Computed properties of CuCdZn5O7 (R3m)

This crystal was derived from MgCdZn5O7 (R3m; itself made from ZnO by substitution) by replacing Mg by Cu.

We optimised the atoms and lattice with plane-wave PBEsol in VASP, keeping the symmetry. For comparison we relaxed it with the machine-learned potential MACE-MPA-0.

Computing times, on virtual CPUs of a shared Intel Xeon server
Method | k-points | One run
PBEsol (VASP) | 11×11×11 | 7.2 min on 16 CPUs
MACE-MPA-0 | n/a | under 1 s on 1 CPU
One run is the wall time to compute the 14-atom cell from scratch, at fixed geometry with those k-points, plus any analysis of its bands, orbitals and charges, which differs between methods.

PBEsol often misses the gap of magnetic compounds like this one. The density of states is a broadened average over interpolated bands, and can be 20% or more from the value at the Fermi level itself. The spins were started parallel, and another order may lie lower.

The crystal is trigonal (R3m). Its primitive cell in POSCAR format:
CuCdZn5O7
1.0
1.6223 2.8099 0
-1.6223 2.8099 0
0 -1.8732 18.8646
O Cu Zn Cd
7 1 5 1
Direct
0.3215 0.3215 0.9646
0.6086 0.6086 0.8259
0.8957 0.8957 0.6872
0.1828 0.1828 0.5484
0.4585 0.4585 0.3755
0.7473 0.7473 0.2419
0.0344 0.0344 0.1033
0.4242 0.4242 0.2727
0.9995 0.9995 0.9985
0.2866 0.2866 0.8598
0.5737 0.5737 0.7211
0.8608 0.8608 0.5823
0.7125 0.7125 0.1374
0.1438 0.1438 0.4315

Property | PBEsol | MACE-MPA-0
Formation energy (eV/atom) | −1.235 | −1.328
Spin moment per atom (μB) | 0.02 | n/a
Volume per atom (Å³) | 12.28 | 12.91
Bulk modulus (GPa) | n/a | 119
Density of states within 0.4 eV of E_F (states/eV per atom) | 0.26 | n/a

It has no band gap in PBEsol, and the states at the Fermi level are mainly Cu d and O p.

At 0 K, MACE-MPA-0 finds no imaginary vibration in a supercell of 56 atoms.